Relaxed structures: Ta2W3Mo2

The amount of Nb in Ta2W3Mo2 was varied, by putting it in place of one W atom (next to 4 Mo and 4 W) in cells of 28 and 14 atoms. In each cell the atoms and the lattice relaxed.

Nb substituting for W (next to 4 Mo and 4 W) in Ta2W3Mo2 (Fmm2), 8.33% Nb, relaxed in PBEsol (Quantum ESPRESSO):
28
Lattice="-3.1778 4.52 -0.0007 -3.1778 -4.52 0.0007 0 2.2577 15.6725" pbc="T T T"
W -3.177 0 0.077
W -4.767 2.261 0.083
W -1.589 2.26 0.077
W -3.178 4.52 0.077
Mo -3.172 -2.261 2.254
Mo -4.767 0.001 2.262
Mo -1.589 -0.003 2.263
Mo -3.183 2.259 2.254
W -3.178 0 4.457
W -4.767 2.26 4.458
Nb -1.589 2.259 4.456
W -3.178 4.52 4.456
Mo -4.767 -0.002 6.647
Mo -1.589 -0.001 6.647
Mo -3.173 -2.262 6.656
Mo -3.182 2.258 6.655
Ta -3.178 -0.001 8.915
Ta -4.767 2.26 8.907
Ta -1.589 2.259 8.914
Ta -3.178 4.519 8.915
W -3.178 -2.262 11.19
W -4.767 -0.001 11.19
W -1.589 -0.002 11.19
W -3.178 2.258 11.189
Ta -3.179 -0.002 13.469
Ta -4.767 2.259 13.47
Ta -1.589 2.257 13.47
Ta -3.177 4.518 13.469

Nb substituting for W (next to 4 Mo and 4 W) in Ta2W3Mo2 (Fmm2), 16.7% Nb, relaxed in PBEsol (Quantum ESPRESSO):
14
Lattice="-3.1792 0 0 0 -4.5306 0 0 2.2653 15.6774" pbc="T T T"
W -1.59 -2.265 0.074
W 0 0 0.068
Mo 0 -2.265 2.233
Mo -1.59 0 2.253
Nb -1.59 -2.265 4.462
W 0 0 4.46
Mo 0 -2.265 6.68
Mo -1.59 0 6.661
Ta -1.59 -2.265 8.919
Ta 0 0 8.927
W 0 -2.265 11.195
W -1.59 0 11.196
Ta -1.59 -2.265 13.47
Ta 0 0 13.467
